Relaxed structures: MgCdSe2

In MgCdSe2, a fraction x of the Cd atoms was replaced by Zn. Every composition used one cell of 8 atoms with 2 of these sites, and the atoms and the lattice relaxed.

MgCdSe2 (Cm), relaxed in r2SCAN-L (VASP):
{"group": "Cm", "cell": {"a": 14.163, "b": 4.275, "c": 7.385, "beta": 100.11}, "sites": [["Cd", "2a", 0.0028, 0.5, 0.5039], ["Cd", "2a", 0.2499, 0.5, 0.2446], ["Mg", "2a", 0.0001, 0, 0.9998], ["Mg", "2a", 0.2528, 0, 0.7545], ["Se", "2a", 0.0582, 0.5, 0.1769], ["Se", "2a", 0.0695, 0, 0.7018], ["Se", "2a", 0.3115, 0, 0.4459], ["Se", "2a", 0.3163, 0.5, 0.9278]]}

MgCdSe2 (Cm), relaxed in HISS (our DFT code):
{"group": "Cm", "cell": {"a": 14.128, "b": 4.266, "c": 7.358, "beta": 100.14}, "sites": [["Cd", "2a", 0.0025, 0.5, 0.5032], ["Cd", "2a", 0.2504, 0.5, 0.2465], ["Mg", "2a", 0.0003, 0, 0.0004], ["Mg", "2a", 0.2523, 0, 0.7531], ["Se", "2a", 0.06, 0.5, 0.1804], ["Se", "2a", 0.0677, 0, 0.6977], ["Se", "2a", 0.3124, 0, 0.4433], ["Se", "2a", 0.3154, 0.5, 0.9307]]}

MgCdSe2 (Cm), relaxed in WC (SIESTA):
{"group": "Cm", "cell": {"a": 14.214, "b": 4.294, "c": 7.392, "beta": 100.19}, "sites": [["Cd", "2a", 0.0025, 0.5, 0.5028], ["Cd", "2a", 0.2509, 0.5, 0.2466], ["Mg", "2a", 0.0003, 0, 0.0019], ["Mg", "2a", 0.2517, 0, 0.7524], ["Se", "2a", 0.0609, 0.5, 0.1816], ["Se", "2a", 0.0669, 0, 0.697], ["Se", "2a", 0.3128, 0, 0.4422], ["Se", "2a", 0.3151, 0.5, 0.9306]]}

Mg2ZnCdSe4 (Cm), relaxed in LDA (GPAW):
{"group": "Cm", "cell": {"a": 13.686, "b": 4.112, "c": 7.127, "beta": 100.02}, "sites": [["Cd", "2a", 0.2525, 0.5, 0.2536], ["Mg", "2a", 0.0006, 0, 0.9999], ["Mg", "2a", 0.248, 0, 0.746], ["Se", "2a", 0.0594, 0, 0.6761], ["Se", "2a", 0.06, 0.5, 0.1984], ["Se", "2a", 0.3127, 0.5, 0.9304], ["Se", "2a", 0.3246, 0, 0.4485], ["Zn", "2a", 0.0033, 0.5, 0.5023]]}

Mg2ZnCdSe4 (Cm), relaxed in r2SCAN-L (VASP):
{"group": "Cm", "cell": {"a": 13.906, "b": 4.181, "c": 7.243, "beta": 100.04}, "sites": [["Cd", "2a", 0.2518, 0.5, 0.2517], ["Mg", "2a", 0.2491, 0, 0.7468], ["Mg", "2a", 0.4995, 0.5, 0.9991], ["Se", "2a", 0.0571, 0.5, 0.194], ["Se", "2a", 0.0619, 0, 0.6812], ["Se", "2a", 0.3131, 0.5, 0.9263], ["Se", "2a", 0.3244, 0, 0.4517], ["Zn", "2a", 0.0043, 0.5, 0.5045]]}

Mg2ZnCdSe4 (Cm), relaxed in HISS (our DFT code):
{"group": "Cm", "cell": {"a": 13.888, "b": 4.175, "c": 7.235, "beta": 100.02}, "sites": [["Cd", "2a", 0.2524, 0.5, 0.2532], ["Mg", "2a", 0.0001, 0, 0.9994], ["Mg", "2a", 0.2489, 0, 0.747], ["Se", "2a", 0.0592, 0.5, 0.1958], ["Se", "2a", 0.0607, 0, 0.6785], ["Se", "2a", 0.3129, 0.5, 0.9298], ["Se", "2a", 0.3237, 0, 0.4492], ["Zn", "2a", 0.0033, 0.5, 0.5024]]}

Mg2ZnCdSe4 (Cm), relaxed in WC (SIESTA):
{"group": "Cm", "cell": {"a": 13.984, "b": 4.206, "c": 7.277, "beta": 100.06}, "sites": [["Cd", "2a", 0.2526, 0.5, 0.253], ["Mg", "2a", 0.0003, 0, 0.0007], ["Mg", "2a", 0.2483, 0, 0.7463], ["Se", "2a", 0.06, 0.5, 0.1966], ["Se", "2a", 0.0601, 0, 0.6785], ["Se", "2a", 0.3128, 0.5, 0.9298], ["Se", "2a", 0.3236, 0, 0.448], ["Zn", "2a", 0.0034, 0.5, 0.5025]]}

MgZnSe2 (Cm), relaxed in r2SCAN (our DFT code):
{"group": "Cm", "cell": {"a": 13.611, "b": 4.096, "c": 7.13, "beta": 99.87}, "sites": [["Mg", "2a", 0.2513, 0.5, 0.2537], ["Mg", "2a", 0.4975, 0.5, 0.9945], ["Se", "2a", 0.1835, 0.5, 0.57], ["Se", "2a", 0.1886, 0, 0.0545], ["Se", "2a", 0.4297, 0, 0.7996], ["Se", "2a", 0.4426, 0.5, 0.3225], ["Zn", "2a", 0.246, 0, 0.7462], ["Zn", "2a", 0.4998, 0, 0.5037]]}

MgZnSe2 (Cm), relaxed in HISS (our DFT code):
{"group": "Cm", "cell": {"a": 13.596, "b": 4.09, "c": 7.124, "beta": 99.84}, "sites": [["Mg", "2a", 0.2512, 0.5, 0.2537], ["Mg", "2a", 0.4975, 0.5, 0.9946], ["Se", "2a", 0.1836, 0.5, 0.57], ["Se", "2a", 0.1885, 0, 0.0546], ["Se", "2a", 0.4298, 0, 0.7997], ["Se", "2a", 0.4425, 0.5, 0.3223], ["Zn", "2a", 0.2461, 0, 0.7463], ["Zn", "2a", 0.4998, 0, 0.5035]]}

MgZnSe2 (Cm), relaxed in WC (SIESTA):
{"group": "Cm", "cell": {"a": 13.699, "b": 4.122, "c": 7.177, "beta": 99.87}, "sites": [["Mg", "2a", 0.2516, 0.5, 0.2543], ["Mg", "2a", 0.4974, 0.5, 0.9939], ["Se", "2a", 0.1835, 0.5, 0.5701], ["Se", "2a", 0.1886, 0, 0.0548], ["Se", "2a", 0.4294, 0, 0.7991], ["Se", "2a", 0.443, 0.5, 0.3221], ["Zn", "2a", 0.2457, 0, 0.7465], ["Zn", "2a", 0.4998, 0, 0.5038]]}
